Monoclinic Ti4Ru3Cu from first principles

Ti4Ru3Cu was derived from Ti4Ru3Cu (Pmmm) by rearranging the Cu and Ru atoms into a pattern of space group C2/m.

Method
VASP relaxed the cell in r2SCAN, with PBE PAW potentials (Ti_sv, Cu, Ru_pv), a 500 eV cutoff, Gaussian smearing of 0.1 eV. That geometry also served for BEEF-vdW (VASP). A copy was also relaxed with PBEsol (Quantum ESPRESSO) and the machine-learned potential PET-OMAD-S.

Computing times, on virtual CPUs of a shared Intel Xeon server
Method | k-points | One run
r2SCAN (VASP) | 6×6×6 | not given
r2SCAN (GPAW) | 6×6×6 | 26 min on 8 CPUs
PBEsol (Quantum ESPRESSO) | 6×6×6 | not given
BEEF-vdW (VASP) | 6×6×6 | not given
PET-OMAD-S | n/a | under 1 s on 1 CPU
One run is the wall time to compute the 16-atom cell from scratch, at fixed geometry with those k-points, plus any analysis of its bands, orbitals and charges, which differs between methods.

BEEF-vdW is a GGA with nonlocal correlation for dispersion forces, fitted with surface chemistry in mind. The density of states is a broadened average over interpolated bands, and can be 20% or more from the value at the Fermi level itself.

Properties
Method | Formation energy (eV/atom) | Volume per atom (Å³) | Bulk modulus (GPa) | Density of states within 0.4 eV of E_F (states/eV per atom)
r2SCAN | −0.632 | 14.43 | n/a | 0.56
PBEsol | −0.566 | 14.07 | n/a | 0.60
PET-OMAD-S | −0.552 | 14.10 | 184 | n/a
BEEF-vdW | n/a | n/a | n/a | 0.62

It has no band gap in r2SCAN.

Stability
At 0 K, PET-OMAD-S finds no imaginary vibration in a supercell of 64 atoms.

Structure
data_Ti4Ru3Cu
_symmetry_space_group_name_H-M 'C2/m'
_symmetry_Int_Tables_number 12
_cell_length_a 8.688
_cell_length_b 6.125
_cell_length_c 9.7
_cell_angle_alpha 90
_cell_angle_beta 116.53
_cell_angle_gamma 90
loop_
_atom_site_label
_atom_site_fract_x
_atom_site_fract_y
_atom_site_fract_z
Ti1 0.1871 0.2507 0.1244
Ti2 0.0616 0.2509 0.3756
Cu1 0.3066 0 0.3714
Ru1 0.1881 0 0.6242
Ru2 0.4367 0 0.1262
Ru3 0.0609 0 0.8737